Relaxed structures: TiSi2

Films of TiSi2 were cut with (001) or (010) faces. Each has the bulk's composition, and bare surfaces. The in-plane lattice was held at the bulk's, and all atoms relaxed.

The (001) surface of TiSi2 (Fddd), 8.4 Å film, relaxed in LDA (GPAW):
12
Lattice="4.7071 0 0 -2.3258 4.0923 0 0 0 19.336" pbc="T T F"
Ti 2.354 0 6.494
Si -0.012 1.447 6.493
Si 2.393 2.645 6.493
Ti 0 0 8.571
Si 2.342 1.389 8.611
Si 0.039 2.703 8.611
Si 1.202 0.657 10.725
Si 1.179 3.436 10.725
Ti -1.163 2.046 10.765
Si 3.556 0.599 12.843
Ti 1.191 2.046 12.842
Si -1.175 3.494 12.843

The (010) surface of TiSi2 (Fddd), 10.2 Å film, relaxed in LDA (GPAW):
15
Lattice="4.8405 -0.0001 0 -2.3155 4.1299 0 0 0 22.5327" pbc="T T F"
Si 0 0 6.669
Ti 2.42 0 7.236
Si -1.158 2.065 7.875
Si 1.262 2.065 8.346
Ti 0 0 9.286
Si 2.42 0 9.924
Si -1.158 2.065 10.538
Ti 1.262 2.065 11.266
Si 0 0 11.994
Si 2.42 0 12.608
Ti -1.158 2.065 13.247
Si 1.262 2.065 14.186
Si 0 0 14.657
Ti 2.42 0 15.297
Si -1.158 2.065 15.864
